Relaxed structures: Be2C

Biaxial strain was applied to Be2C in the (001) plane. Positive strain is tensile. The atoms and the rest of the lattice relaxed, so that the only stress is the imposed one.

Be2C (Fm-3m), relaxed in PBE (GPAW):
{"group": "Fm-3m", "cell": {"a": 4.346}, "sites": [["Be", "8c", 0.25, 0.25, 0.25], ["C", "4a", 0, 0, 0]]}

Be2C (Fm-3m), -1.6% biaxial strain in the (001) plane, relaxed in PBEsol (Quantum ESPRESSO):
{"group": "I4/mmm", "cell": {"a": 2.999, "c": 4.315}, "sites": [["Be", "4d", 0, 0.5, 0.25], ["C", "2a", 0, 0, 0]]}

Be2C (Fm-3m), -1.6% biaxial strain in the (001) plane, relaxed in PBE (GPAW):
{"group": "I4/mmm", "cell": {"a": 3.024, "c": 4.352}, "sites": [["Be", "4d", 0, 0.5, 0.25], ["C", "2a", 0, 0, 0]]}

Be2C (Fm-3m), -0.8% biaxial strain in the (001) plane, relaxed in PBEsol (Quantum ESPRESSO):
{"group": "I4/mmm", "cell": {"a": 3.023, "c": 4.312}, "sites": [["Be", "4d", 0, 0.5, 0.25], ["C", "2a", 0, 0, 0]]}

Be2C (Fm-3m), -0.8% biaxial strain in the (001) plane, relaxed in PBE (GPAW):
{"group": "I4/mmm", "cell": {"a": 3.048, "c": 4.348}, "sites": [["Be", "4d", 0, 0.5, 0.25], ["C", "2a", 0, 0, 0]]}

Be2C (Fm-3m), +0.8% biaxial strain in the (001) plane, relaxed in PBEsol (Quantum ESPRESSO):
{"group": "I4/mmm", "cell": {"a": 3.072, "c": 4.308}, "sites": [["Be", "4d", 0, 0.5, 0.25], ["C", "2a", 0, 0, 0]]}

Be2C (Fm-3m), +0.8% biaxial strain in the (001) plane, relaxed in PBE (GPAW):
{"group": "I4/mmm", "cell": {"a": 3.098, "c": 4.343}, "sites": [["Be", "4d", 0, 0.5, 0.25], ["C", "2a", 0, 0, 0]]}

Be2C (Fm-3m), +1.6% biaxial strain in the (001) plane, relaxed in PBEsol (Quantum ESPRESSO):
{"group": "I4/mmm", "cell": {"a": 3.096, "c": 4.306}, "sites": [["Be", "4d", 0, 0.5, 0.25], ["C", "2a", 0, 0, 0]]}

Be2C (Fm-3m), +1.6% biaxial strain in the (001) plane, relaxed in PBE (GPAW):
{"group": "I4/mmm", "cell": {"a": 3.122, "c": 4.341}, "sites": [["Be", "4d", 0, 0.5, 0.25], ["C", "2a", 0, 0, 0]]}

Be2C (Fm-3m), +1.6% biaxial strain in the (001) plane, other dimensions held, relaxed in PBEsol (Quantum ESPRESSO):
{"group": "I4/mmm", "cell": {"a": 3.096, "c": 4.31}, "sites": [["Be", "4d", 0, 0.5, 0.25], ["C", "2a", 0, 0, 0]]}

Be2C (Fm-3m), +1.6% biaxial strain in the (001) plane, other dimensions held, relaxed in PBE (GPAW):
{"group": "I4/mmm", "cell": {"a": 3.122, "c": 4.346}, "sites": [["Be", "4d", 0, 0.5, 0.25], ["C", "2a", 0, 0, 0]]}
